Relaxed structures: Na4AuBiS4

A uniaxial stress strained Na4AuBiS4 along [010]. Positive strain is tensile. Indices refer to the conventional cell of the ordered crystal (C2/m). The atoms and the rest of the lattice relaxed, so that the only stress is the imposed one.

Na4AuBiS4 (C2/m), -1.2% uniaxial strain along [010], relaxed in PBEsol (VASP):
{"group": "C2/m", "cell": {"a": 13.943, "b": 3.822, "c": 11.192, "beta": 126.82}, "sites": [["Au", "2a", 0, 0, 0], ["Bi", "2d", 0, 0.5, 0.5], ["Na", "4i", 0.1292, 0, 0.8442], ["Na", "4i", 0.1745, 0.5, 0.3184], ["S", "4i", 0.0933, 0, 0.419], ["S", "4i", 0.1288, 0.5, 0.0386]]}

Na4AuBiS4 (C2/m), -2.4% uniaxial strain along [010], relaxed in PBEsol (VASP):
{"group": "C2/m", "cell": {"a": 13.96, "b": 3.776, "c": 11.24, "beta": 126.61}, "sites": [["Au", "2a", 0, 0, 0], ["Bi", "2d", 0, 0.5, 0.5], ["Na", "4i", 0.1285, 0, 0.8443], ["Na", "4i", 0.1786, 0.5, 0.3211], ["S", "4i", 0.0925, 0, 0.416], ["S", "4i", 0.1303, 0.5, 0.0417]]}

Na4AuBiS4 (C2/m), -3.6% uniaxial strain along [010], relaxed in PBEsol (VASP):
{"group": "C2/m", "cell": {"a": 13.97, "b": 3.729, "c": 11.284, "beta": 126.37}, "sites": [["Au", "2a", 0, 0, 0], ["Bi", "2d", 0, 0.5, 0.5], ["Na", "4i", 0.1278, 0, 0.8441], ["Na", "4i", 0.183, 0.5, 0.324], ["S", "4i", 0.0917, 0, 0.4129], ["S", "4i", 0.1317, 0.5, 0.0446]]}

Na4AuBiS4 (C2/m), -3.6% uniaxial strain along [010], other dimensions held, relaxed in PBEsol (VASP):
{"group": "C2/m", "cell": {"a": 13.93, "b": 3.729, "c": 11.142, "beta": 127.06}, "sites": [["Au", "2a", 0, 0, 0], ["Bi", "2d", 0, 0.5, 0.5], ["Na", "4i", 0.1288, 0, 0.8423], ["Na", "4i", 0.1779, 0.5, 0.3194], ["S", "4i", 0.0941, 0, 0.4164], ["S", "4i", 0.1307, 0.5, 0.0403]]}
